Computed properties of Bi2Sb4S4Te5 (Cm)

The starting structure is that of Sb2Te3 (R-3m), with 4/9 of the Te replaced by S and 1/3 of the Sb replaced by Bi in one ordered arrangement.

r2SCAN+D3(BJ): meta-GGA DFT, gave the structure
HSE06+D3(BJ): hybrid DFT, at the r2SCAN+D3(BJ) geometry
rVV10: plane-wave DFT, relaxed for itself

Computing times, on virtual CPUs of a shared AMD EPYC server
Method | k-points | One run
r2SCAN+D3(BJ) | 6×6×3 | 1.9 min on 4 CPUs
rVV10 | 6×6×3 | 2 min on 2 CPUs
r2SCAN+rVV10 | 6×6×3 | 99 s on 2 CPUs
HSE12+SOC | 4×4×2 | 6.8 min on 16 CPUs
HSE06+D3(BJ) | 4×4×2 | 2.2 min on 4 CPUs
One run is the wall time to compute the 15-atom cell from scratch, at fixed geometry with those k-points, plus any analysis of its bands, orbitals and charges, which differs between methods. Semilocal runs correct the energies, forces and stresses of HSE12+SOC and HSE06+D3(BJ) for a coarse k-mesh, and a single run's time leaves them out.

Spin-orbit coupling is left out of the properties listed below, though the crystal holds Bi, Sb and Te. The formation energy's elemental references include the S8 molecule. The HSE06+D3(BJ) k-mesh is coarse, which can put its gap about 0.05 eV off.

The crystal is monoclinic (Cm). Its primitive cell in extended XYZ format, in Å:
15
Lattice="0 -4.1541 0 -10.7768 2.0771 0.2344 5.0075 0 -10.1426" pbc="T T T"
S -3.112 -2.077 -6.766
S -3.508 -2.077 -0.065
S -5.967 -2.077 -2.936
S -2.18 0 -9.966
Sb -4.851 0 -1.57
Sb -8.229 -2.077 -1.656
Sb -1.045 -2.077 -8.211
Sb -1.404 -2.077 -1.976
Te 1.261 -2.077 -3.567
Te 0.053 0 -6.43
Te -0.024 0 -0.062
Te -2.703 0 -3.628
Te -6.869 0 -6.223
Bi -4.389 0 -8.11
Bi 2.581 0 -8.192

Property | Method and value
Band gap (eV) | r2SCAN+D3(BJ) gives 0.23, HSE06+D3(BJ) gives 0.39, rVV10 gives 0.04
Formation energy (eV/atom) | r2SCAN+D3(BJ) gives −0.251, rVV10 gives −0.253
Volume per atom (Å³) | r2SCAN+D3(BJ) gives 29.95, rVV10 gives 30.96
Harmonic-mean electron mass (m_e) | HSE06+D3(BJ) gives 0.151

The r2SCAN+D3(BJ) gap is so narrow that the bands may be crossed or inverted.

At 0 K, the machine-learned potential PET-MAD-S 1.6+D3(BJ) finds it unstable, with imaginary vibration at the zone centre (down to 50i cm⁻¹).